Relaxed structures: PbTiO3

One point defect at a time was put into PbTiO3: O vacancy (next to 2 Ti); O vacancy (next to 1 Ti); Pb-on-Ti antisite. The perfect cell has 30 atoms. Its lattice was held, and the atoms relaxed.

A neutral O vacancy (next to 2 Ti) in PbTiO3 (P4mm), 30-atom cell, relaxed in PBEsol (VASP):
29
Lattice="3.8753 3.8753 -4.19 3.8753 -3.8753 -4.19 -3.8753 0 -8.3799" pbc="T T T"
Pb 3.861 0.149 -16.201
O 1.958 0.021 -14.639
Ti 1.956 -1.938 -14.34
Ti 1.815 1.938 -14.307
O 2.046 1.938 -12.553
O 1.971 -1.938 -12.55
Pb 3.921 0.047 -12.169
Pb -0.015 -0.149 -12.011
O 1.915 -0.021 -10.477
O 5.806 0.001 -10.491
O 0.001 1.938 -10.475
O -1.918 -0.021 -10.449
Ti 2.069 -1.938 -10.203
Ti 1.935 1.938 -10.186
O 1.889 -1.938 -8.418
O 1.968 1.938 -8.409
Pb 0.046 -0.047 -7.98
Pb 3.85 -0.012 -7.897
O 0.003 -1.938 -6.323
O 3.87 -1.938 -6.283
O -1.961 0.021 -6.287
O 1.931 -0.001 -6.302
O 0.032 1.938 -6.323
O 3.845 1.938 -6.304
Ti 1.921 -1.938 -5.942
Ti 1.936 1.938 -5.92
O 1.874 -1.938 -4.161
O 1.882 1.938 -4.152
Pb -0.025 0.012 -3.707
